Relaxed structures: Ag6Cu

In Ag6Cu, a fraction x of the Cu atoms was replaced by Au. Every composition used one cell of 14 atoms with 2 of these sites, and the atoms and the lattice relaxed.

Ag6Cu (Fmmm), relaxed in r2SCAN (VASP):
{"group": "Fmmm", "cell": {"a": 4.103, "b": 4.104, "c": 27.405}, "sites": [["Ag", "8i", 0, 0, 0.1379], ["Ag", "8i", 0, 0, 0.2874], ["Ag", "8i", 0, 0, 0.4371], ["Cu", "4a", 0, 0, 0]]}

Ag6Cu (Fmmm), relaxed in PBEsol (VASP):
{"group": "Fmmm", "cell": {"a": 4.049, "b": 4.054, "c": 27.084}, "sites": [["Ag", "8i", 0, 0, 0.1383], ["Ag", "8i", 0, 0, 0.2872], ["Ag", "8i", 0, 0, 0.4364], ["Cu", "4a", 0, 0, 0]]}

Ag12CuAu (Cmmm), relaxed in PBEsol (VASP):
{"group": "Cmmm", "cell": {"a": 4.021, "b": 28.208, "c": 4.019}, "sites": [["Ag", "4i", 0, 0.1413, 0], ["Ag", "4i", 0, 0.2861, 0], ["Ag", "4i", 0, 0.4312, 0], ["Ag", "4j", 0, 0.0688, 0.5], ["Ag", "4j", 0, 0.2138, 0.5], ["Ag", "4j", 0, 0.3585, 0.5], ["Au", "2a", 0, 0, 0], ["Cu", "2c", 0, 0.5, 0.5]]}

Ag6Au (Fmmm), relaxed in r2SCAN (VASP):
{"group": "Fmmm", "cell": {"a": 4.099, "b": 4.106, "c": 28.832}, "sites": [["Ag", "8i", 0, 0, 0.1431], ["Ag", "8i", 0, 0, 0.2856], ["Ag", "8i", 0, 0, 0.4282], ["Au", "4a", 0, 0, 0]]}

Ag6Au (Fmmm), relaxed in PBEsol (VASP):
{"group": "Fmmm", "cell": {"a": 4.044, "b": 4.047, "c": 28.477}, "sites": [["Ag", "8i", 0, 0, 0.1432], ["Ag", "8i", 0, 0, 0.2856], ["Ag", "8i", 0, 0, 0.4281], ["Au", "4a", 0, 0, 0]]}
